Relaxed structures: Ga3BNAs3

In Ga3BNAs3, every As atom was replaced by P or Sb. Each began in the structure of Ga3BNAs3, and the atoms and the lattice relaxed within its symmetry.

Ga3BNAs3 (Cm), relaxed in r2SCAN+SOC (our DFT code):
{"group": "Cm", "cell": {"a": 12.043, "b": 3.686, "c": 6.424, "beta": 99.31}, "sites": [["As", "2a", 0.0573, 0.5, 0.2052], ["As", "2a", 0.0813, 0, 0.6738], ["As", "2a", 0.3044, 0.5, 0.8941], ["B", "2a", 0.2603, 0, 0.6898], ["Ga", "2a", 0.0067, 0, 0.9865], ["Ga", "2a", 0.259, 0.5, 0.3032], ["Ga", "2a", 0.4736, 0, 0.5152], ["N", "2a", 0.3074, 0, 0.4822]]}

Ga3BNAs3 (Cm), relaxed in HSE06 (our DFT code):
{"group": "Cm", "cell": {"a": 12.055, "b": 3.68, "c": 6.418, "beta": 99.27}, "sites": [["As", "2a", 0.0572, 0.5, 0.2061], ["As", "2a", 0.0822, 0, 0.6735], ["As", "2a", 0.3042, 0.5, 0.8923], ["B", "2a", 0.2606, 0, 0.6898], ["Ga", "2a", 0.0068, 0, 0.9861], ["Ga", "2a", 0.2585, 0.5, 0.3042], ["Ga", "2a", 0.4732, 0, 0.517], ["N", "2a", 0.3073, 0, 0.481]]}

Ga3BNAs3 (Cm), relaxed in LDA (CP2K):
{"group": "Cm", "cell": {"a": 11.963, "b": 3.634, "c": 6.382, "beta": 99.41}, "sites": [["As", "2a", 0.0576, 0.5, 0.2065], ["As", "2a", 0.0828, 0, 0.6734], ["As", "2a", 0.303, 0.5, 0.8929], ["B", "2a", 0.2606, 0, 0.6909], ["Ga", "2a", 0.006, 0, 0.9842], ["Ga", "2a", 0.2601, 0.5, 0.3043], ["Ga", "2a", 0.4728, 0, 0.5147], ["N", "2a", 0.307, 0, 0.483]]}

Ga3BNP3 (Cm), relaxed in r2SCAN (our DFT code):
{"group": "Cm", "cell": {"a": 11.679, "b": 3.548, "c": 6.185, "beta": 99.24}, "sites": [["B", "2a", 0.2576, 0, 0.7004], ["Ga", "2a", 0.0042, 0, 0.9868], ["Ga", "2a", 0.2574, 0.5, 0.2936], ["Ga", "2a", 0.4791, 0, 0.5158], ["N", "2a", 0.3074, 0, 0.4788], ["P", "2a", 0.0576, 0.5, 0.2023], ["P", "2a", 0.0828, 0, 0.6784], ["P", "2a", 0.3038, 0.5, 0.894]]}

Ga3BNP3 (Cm), relaxed in PBEsol (our DFT code):
{"group": "Cm", "cell": {"a": 11.66, "b": 3.528, "c": 6.168, "beta": 99.28}, "sites": [["B", "2a", 0.258, 0, 0.7008], ["Ga", "2a", 0.0039, 0, 0.9854], ["Ga", "2a", 0.2577, 0.5, 0.2939], ["Ga", "2a", 0.4786, 0, 0.5168], ["N", "2a", 0.3072, 0, 0.4793], ["P", "2a", 0.0575, 0.5, 0.2033], ["P", "2a", 0.0842, 0, 0.678], ["P", "2a", 0.3029, 0.5, 0.8924]]}

Ga3BNP3 (Cm), relaxed in r2SCAN+SOC (our DFT code):
{"group": "Cm", "cell": {"a": 11.678, "b": 3.548, "c": 6.185, "beta": 99.24}, "sites": [["B", "2a", 0.2576, 0, 0.7004], ["Ga", "2a", 0.0042, 0, 0.9868], ["Ga", "2a", 0.2573, 0.5, 0.2936], ["Ga", "2a", 0.4792, 0, 0.5158], ["N", "2a", 0.3074, 0, 0.4788], ["P", "2a", 0.0576, 0.5, 0.2023], ["P", "2a", 0.0828, 0, 0.6783], ["P", "2a", 0.3038, 0.5, 0.894]]}

Ga3BNP3 (Cm), relaxed in HSE06 (our DFT code):
{"group": "Cm", "cell": {"a": 11.689, "b": 3.541, "c": 6.182, "beta": 99.16}, "sites": [["B", "2a", 0.258, 0, 0.7003], ["Ga", "2a", 0.004, 0, 0.9862], ["Ga", "2a", 0.2572, 0.5, 0.2946], ["Ga", "2a", 0.4787, 0, 0.5168], ["N", "2a", 0.3074, 0, 0.4782], ["P", "2a", 0.0577, 0.5, 0.2031], ["P", "2a", 0.0837, 0, 0.6782], ["P", "2a", 0.3034, 0.5, 0.8926]]}

Ga3BNP3 (Cm), relaxed in LDA (CP2K):
{"group": "Cm", "cell": {"a": 11.591, "b": 3.508, "c": 6.132, "beta": 99.33}, "sites": [["B", "2a", 0.2576, 0, 0.7019], ["Ga", "2a", 0.004, 0, 0.9852], ["Ga", "2a", 0.2578, 0.5, 0.2937], ["Ga", "2a", 0.4789, 0, 0.5158], ["N", "2a", 0.3071, 0, 0.4797], ["P", "2a", 0.0576, 0.5, 0.2026], ["P", "2a", 0.084, 0, 0.6777], ["P", "2a", 0.303, 0.5, 0.8934]]}

Ga3BNSb3 (Cm), unstable to distortion according to a learned potential, relaxed in PBEsol (our DFT code):
{"group": "Cm", "cell": {"a": 12.802, "b": 3.869, "c": 7.039, "beta": 99.83}, "sites": [["B", "2a", 0.2666, 0, 0.6735], ["Ga", "2a", 0.0077, 0, 0.9795], ["Ga", "2a", 0.2688, 0.5, 0.3296], ["Ga", "2a", 0.4597, 0, 0.5064], ["N", "2a", 0.3067, 0, 0.4906], ["Sb", "2a", 0.0583, 0.5, 0.214], ["Sb", "2a", 0.0826, 0, 0.667], ["Sb", "2a", 0.2995, 0.5, 0.8894]]}

Ga3BNSb3 (Cm), unstable to distortion according to a learned potential, relaxed in r2SCAN+SOC (our DFT code):
{"group": "Cm", "cell": {"a": 12.806, "b": 3.94, "c": 7.048, "beta": 99.77}, "sites": [["B", "2a", 0.2657, 0, 0.6714], ["Ga", "2a", 0.0101, 0, 0.9833], ["Ga", "2a", 0.2663, 0.5, 0.3255], ["Ga", "2a", 0.4613, 0, 0.5093], ["N", "2a", 0.3076, 0, 0.4908], ["Sb", "2a", 0.0565, 0.5, 0.2116], ["Sb", "2a", 0.0799, 0, 0.6671], ["Sb", "2a", 0.3026, 0.5, 0.891]]}

Ga3BNSb3 (Cm), unstable to distortion according to a learned potential, relaxed in HSE06 (our DFT code):
{"group": "Cm", "cell": {"a": 12.801, "b": 3.914, "c": 7.043, "beta": 99.74}, "sites": [["B", "2a", 0.2664, 0, 0.6716], ["Ga", "2a", 0.0106, 0, 0.9818], ["Ga", "2a", 0.2641, 0.5, 0.3303], ["Ga", "2a", 0.4615, 0, 0.511], ["N", "2a", 0.3075, 0, 0.488], ["Sb", "2a", 0.0557, 0.5, 0.212], ["Sb", "2a", 0.0816, 0, 0.6672], ["Sb", "2a", 0.3026, 0.5, 0.8881]]}

Ga3BNSb3 (Cm), unstable to distortion according to a learned potential, relaxed in LDA (CP2K):
{"group": "Cm", "cell": {"a": 12.694, "b": 3.86, "c": 6.968, "beta": 99.83}, "sites": [["B", "2a", 0.2656, 0, 0.6746], ["Ga", "2a", 0.0085, 0, 0.9806], ["Ga", "2a", 0.2682, 0.5, 0.3284], ["Ga", "2a", 0.4606, 0, 0.5059], ["N", "2a", 0.3068, 0, 0.4906], ["Sb", "2a", 0.0584, 0.5, 0.2124], ["Sb", "2a", 0.0812, 0, 0.6665], ["Sb", "2a", 0.3008, 0.5, 0.891]]}

Ga3BNP3 (Cm), held on the lattice of Ga3BNAs3, relaxed in r2SCAN (our DFT code):
{"group": "Cm", "cell": {"a": 12.043, "b": 3.685, "c": 6.427, "beta": 99.31}, "sites": [["B", "2a", 0.2586, 0, 0.6952], ["Ga", "2a", 0.0048, 0, 0.9867], ["Ga", "2a", 0.2547, 0.5, 0.2985], ["Ga", "2a", 0.4806, 0, 0.5158], ["N", "2a", 0.3082, 0, 0.4848], ["P", "2a", 0.0558, 0.5, 0.2003], ["P", "2a", 0.0818, 0, 0.6786], ["P", "2a", 0.3054, 0.5, 0.8901]]}

Ga3BNP3 (Cm), held on the lattice of Ga3BNAs3, relaxed in PBEsol (our DFT code):
{"group": "Cm", "cell": {"a": 12.037, "b": 3.655, "c": 6.427, "beta": 99.33}, "sites": [["B", "2a", 0.259, 0, 0.696], ["Ga", "2a", 0.0044, 0, 0.9848], ["Ga", "2a", 0.2549, 0.5, 0.301], ["Ga", "2a", 0.4802, 0, 0.5161], ["N", "2a", 0.3081, 0, 0.4854], ["P", "2a", 0.0555, 0.5, 0.2009], ["P", "2a", 0.0835, 0, 0.6787], ["P", "2a", 0.3044, 0.5, 0.8871]]}

Ga3BNP3 (Cm), held on the lattice of Ga3BNAs3, relaxed in r2SCAN+SOC (our DFT code):
{"group": "Cm", "cell": {"a": 12.043, "b": 3.686, "c": 6.424, "beta": 99.31}, "sites": [["B", "2a", 0.2586, 0, 0.6953], ["Ga", "2a", 0.0048, 0, 0.9868], ["Ga", "2a", 0.2547, 0.5, 0.2983], ["Ga", "2a", 0.4806, 0, 0.5158], ["N", "2a", 0.3082, 0, 0.4848], ["P", "2a", 0.0559, 0.5, 0.2003], ["P", "2a", 0.0818, 0, 0.6786], ["P", "2a", 0.3054, 0.5, 0.8902]]}

Ga3BNP3 (Cm), held on the lattice of Ga3BNAs3, relaxed in HSE06 (our DFT code):
{"group": "Cm", "cell": {"a": 12.055, "b": 3.68, "c": 6.418, "beta": 99.27}, "sites": [["B", "2a", 0.2589, 0, 0.6956], ["Ga", "2a", 0.0047, 0, 0.9861], ["Ga", "2a", 0.2545, 0.5, 0.3003], ["Ga", "2a", 0.4802, 0, 0.5165], ["N", "2a", 0.308, 0, 0.4837], ["P", "2a", 0.056, 0.5, 0.2007], ["P", "2a", 0.0827, 0, 0.6784], ["P", "2a", 0.305, 0.5, 0.8887]]}

Ga3BNP3 (Cm), held on the lattice of Ga3BNAs3, relaxed in LDA (CP2K):
{"group": "Cm", "cell": {"a": 11.962, "b": 3.634, "c": 6.383, "beta": 99.41}, "sites": [["B", "2a", 0.2585, 0, 0.6969], ["Ga", "2a", 0.0046, 0, 0.985], ["Ga", "2a", 0.2551, 0.5, 0.3001], ["Ga", "2a", 0.4804, 0, 0.5153], ["N", "2a", 0.308, 0, 0.4853], ["P", "2a", 0.0558, 0.5, 0.2006], ["P", "2a", 0.0831, 0, 0.6785], ["P", "2a", 0.3045, 0.5, 0.8883]]}
